Relaxed structures: FeCoPtNi

In FeCoPtNi, every Ni atom was replaced by Mn or Pd. Each began in the structure of FeCoPtNi, and the atoms and the lattice relaxed within its symmetry.

FeCoPtPd (Pmmm), held on the lattice of FeCoPtNi, spin-polarized, relaxed in PBEsol (VASP):
{"group": "Pmmm", "cell": {"a": 3.584, "b": 3.608, "c": 3.685}, "sites": [["Co", "1d", 0.5, 0, 0.5], ["Fe", "1g", 0, 0.5, 0.5], ["Pd", "1f", 0.5, 0.5, 0], ["Pt", "1a", 0, 0, 0]]}
